Relaxed structures: TaW2

One point defect at a time was put into TaW2: W vacancy; Ta-on-W antisite; N interstitial. The perfect cell has 27 atoms. Its lattice was held, and the atoms relaxed.

TaW2 (I4/mmm), relaxed in r2SCAN:
{"group": "I4/mmm", "cell": {"a": 3.198, "c": 9.671}, "sites": [["Ta", "2a", 0, 0, 0], ["W", "4e", 0, 0, 0.3295]]}

A neutral W vacancy in TaW2 (I4/mmm), 27-atom cell, relaxed in r2SCAN:
{"group": "I4mm", "cell": {"a": 9.595, "c": 9.671}, "sites": [["Ta", "2a", 0, 0, 0.6649], ["Ta", "8c", 0.1622, 0.1622, 0.171], ["Ta", "8d", 0, 0.332, 0.6654], ["W", "2a", 0, 0, 0.9911], ["W", "8c", 0.1648, 0.1648, 0.4932], ["W", "8c", 0.1678, 0.1678, 0.8365], ["W", "8d", 0, 0.3316, 0.9977], ["W", "8d", 0, 0.3345, 0.3381]]}

A neutral W vacancy in TaW2 (I4/mmm), 27-atom cell, relaxed in PBEsol:
{"group": "I4mm", "cell": {"a": 9.551, "c": 9.605}, "sites": [["Ta", "2a", 0, 0, 0.6646], ["Ta", "8c", 0.1622, 0.1622, 0.171], ["Ta", "8d", 0, 0.3321, 0.6654], ["W", "2a", 0, 0, 0.9914], ["W", "8c", 0.1647, 0.1647, 0.4937], ["W", "8c", 0.1677, 0.1677, 0.836], ["W", "8d", 0, 0.3317, 0.998], ["W", "8d", 0, 0.3347, 0.3377]]}

A neutral Ta-on-W antisite in TaW2 (I4/mmm), 27-atom cell, relaxed in r2SCAN:
{"group": "I4mm", "cell": {"a": 9.595, "c": 9.671}, "sites": [["Ta", "2a", 0, 0, 0.3384], ["Ta", "2a", 0, 0, 0.6666], ["Ta", "8c", 0.1679, 0.1679, 0.1655], ["Ta", "8d", 0, 0.3335, 0.6667], ["W", "2a", 0, 0, 0.9956], ["W", "8c", 0.1665, 0.1665, 0.8372], ["W", "8c", 0.1679, 0.1679, 0.4973], ["W", "8d", 0, 0.3335, 0.9958], ["W", "8d", 0, 0.3336, 0.3374]]}

A neutral Ta-on-W antisite in TaW2 (I4/mmm), 27-atom cell, relaxed in PBEsol:
{"group": "I4mm", "cell": {"a": 9.551, "c": 9.605}, "sites": [["Ta", "2a", 0, 0, 0.3377], ["Ta", "2a", 0, 0, 0.6667], ["Ta", "8c", 0.1677, 0.1677, 0.1656], ["Ta", "8d", 0, 0.3335, 0.6667], ["W", "2a", 0, 0, 0.9962], ["W", "8c", 0.1665, 0.1665, 0.8368], ["W", "8c", 0.1678, 0.1678, 0.4976], ["W", "8d", 0, 0.3334, 0.9963], ["W", "8d", 0, 0.3337, 0.3369]]}

A neutral N interstitial in TaW2 (I4/mmm), 27-atom cell, relaxed in r2SCAN:
{"group": "I4/mmm", "cell": {"a": 9.595, "c": 9.671}, "sites": [["N", "2b", 0, 0, 0.5], ["Ta", "2a", 0, 0, 0], ["Ta", "8h", 0.1637, 0.1637, 0.5], ["Ta", "8i", 0, 0.3348, 0], ["W", "4e", 0, 0, 0.3005], ["W", "16m", 0.1695, 0.1695, 0.1672], ["W", "16n", 0, 0.3329, 0.3278]]}

A neutral N interstitial in TaW2 (I4/mmm), 27-atom cell, relaxed in PBEsol:
{"group": "I4/mmm", "cell": {"a": 9.551, "c": 9.605}, "sites": [["N", "2b", 0, 0, 0.5], ["Ta", "2a", 0, 0, 0], ["Ta", "8h", 0.1634, 0.1634, 0.5], ["Ta", "8i", 0, 0.3349, 0], ["W", "4e", 0, 0, 0.2999], ["W", "16m", 0.1698, 0.1698, 0.1666], ["W", "16n", 0, 0.3329, 0.3281]]}
